Relaxed structures: AgCu6In

Superlattices of AgCu6In and AgAu6In were built with (0001) interfaces. Each has n planes of Cu and then n of Au, and n was varied. Each stands free: its atoms and lattice relaxed, so the two kinds of layer share one in-plane lattice. The two pure crystals are given unstrained, in the same structure.

AgCu6In (P-6m2), relaxed in PBEsol (VASP):
{"group": "P-6m2", "cell": {"a": 5.333, "c": 4.282}, "sites": [["Ag", "1a", 0, 0, 0], ["Cu", "3j", 0.509, 0.018, 0], ["Cu", "3k", 0.3464, 0.1732, 0.5], ["In", "1d", "1/3", "2/3", 0.5]]}

AgCu3Au3In (P-6m2), 1 + 1 superlattice, relaxed in PBEsol (VASP):
{"group": "P-6m2", "cell": {"a": 5.673, "c": 4.454}, "sites": [["Ag", "1a", 0, 0, 0], ["Au", "3j", 0.5046, 0.0091, 0], ["Cu", "3k", 0.3351, 0.1676, 0.5], ["In", "1d", "1/3", "2/3", 0.5]]}

AgCu3Au3In (P3m1), 2 + 2 superlattice, relaxed in PBEsol (VASP):
{"group": "P3m1", "cell": {"a": 5.66, "c": 8.947}, "sites": [["Ag", "1a", 0, 0, 0.5248], ["Ag", "1a", 0, 0, 0.9769], ["Au", "3d", 0.3328, 0.1664, 0.2624], ["Au", "3d", 0.501, 0.0021, 0.9878], ["Cu", "3d", 0.3601, 0.1801, 0.7408], ["Cu", "3d", 0.5156, 0.0311, 0.5098], ["In", "1b", "1/3", "2/3", 0.2689], ["In", "1b", "1/3", "2/3", 0.7272]]}

AgCu3Au3In (P-6m2), 3 + 3 superlattice, relaxed in r2SCAN (VASP):
{"group": "P-6m2", "cell": {"a": 5.68, "c": 13.694}, "sites": [["Ag", "1b", 0, 0, 0.5], ["Ag", "2g", 0, 0, 0.191], ["Au", "3j", 0.332, 0.166, 0], ["Au", "6n", 0.5014, 0.0029, 0.186], ["Cu", "3k", 0.5193, 0.0387, 0.5], ["Cu", "6n", 0.3551, 0.1775, 0.3494], ["In", "1c", "1/3", "2/3", 0], ["In", "2h", "1/3", "2/3", 0.3575]]}

AgCu3Au3In (P-6m2), 3 + 3 superlattice, relaxed in PBEsol (VASP):
{"group": "P-6m2", "cell": {"a": 5.632, "c": 13.54}, "sites": [["Ag", "1b", 0, 0, 0.5], ["Ag", "2g", 0, 0, 0.1879], ["Au", "3j", 0.3322, 0.1661, 0], ["Au", "6n", 0.5015, 0.0031, 0.1843], ["Cu", "3k", 0.5186, 0.0372, 0.5], ["Cu", "6n", 0.3497, 0.1749, 0.3479], ["In", "1c", "1/3", "2/3", 0], ["In", "2h", "1/3", "2/3", 0.3564]]}

AgAu6In (P-6m2), relaxed in PBEsol (VASP):
{"group": "P-6m2", "cell": {"a": 5.798, "c": 4.766}, "sites": [["Ag", "1a", 0, 0, 0], ["Au", "3j", 0.5009, 0.0019, 0], ["Au", "3k", 0.3319, 0.166, 0.5], ["In", "1d", "1/3", "2/3", 0.5]]}
